Crystal record: Sr3CaN4H2 (P1)

This crystal was built from Ba2N2H (C2/c) by replacing Ba by Sr, then replacing 25% of the Sr by Ca in an ordered pattern.

Method
We optimised the atoms and lattice with plane-wave r2SCAN. For comparison we relaxed it with the hybrid HSE06 and PBEsol.

Computing times, on virtual CPUs of a shared AMD EPYC server
Method | k-points | One run
r2SCAN | 9×9×6 | 5.2 min on 1 CPU
PBEsol | 9×9×6 | 3 min on 1 CPU
r2SCAN+SOC | 9×9×6 | 4.4 min on 12 CPUs
HSE06 | 9×9×6 | 2.2 min on 8 CPUs
One run is the wall time to compute the 10-atom cell from scratch, at fixed geometry with those k-points, plus any analysis of its bands, orbitals and charges, which differs between methods.

HSE06 tends to make a metal's bands too wide and its moments too large, so a GGA is often nearer to measurement. The density of states is a broadened average over interpolated bands, and can be 20% or more from the value at the Fermi level itself.

Structure
The crystal is triclinic (P1). Its primitive cell in POSCAR format:
Sr3CaN4H2
1.0
-6.9736 0.2605 -0.1661
-5.7011 -3.7449 -0.1594
1.6456 0.4407 6.2499
H N Ca Sr
2 4 1 3
Direct
0.0814 0.9259 0.2445
0.8785 0.1363 0.7599
0.8612 0.5763 0.5092
0.1474 0.4064 0.4775
0.4078 0.1393 0.9841
0.5962 0.8364 0.0212
0.9803 0.3107 0.1225
0.0366 0.6871 0.8837
0.6739 0.0537 0.3807
0.3367 0.928 0.6166

Properties
Property | Method and value
Formation energy (eV/atom) | r2SCAN gives −0.662, HSE06 gives −0.476, PBEsol gives −0.650
Volume per atom (Å³) | r2SCAN gives 17.13, HSE06 gives 17.07, PBEsol gives 16.63
Bulk modulus (GPa) | PBEsol gives 44
Density of states within 0.4 eV of E_F (states/eV per atom) | r2SCAN gives 0.37, HSE06 gives 0.19, PBEsol gives 0.38
Shear modulus (GPa) | PBEsol gives 23

It has no band gap in r2SCAN, and the states at the Fermi level are mainly N p. It has none in HSE06 either.

Stability
At 0 K, r2SCAN finds no imaginary vibration at the zone centre. Its r2SCAN energy of mixing from Sr2N2H and Ca2N2H in the C2/c structure is +6 meV/atom.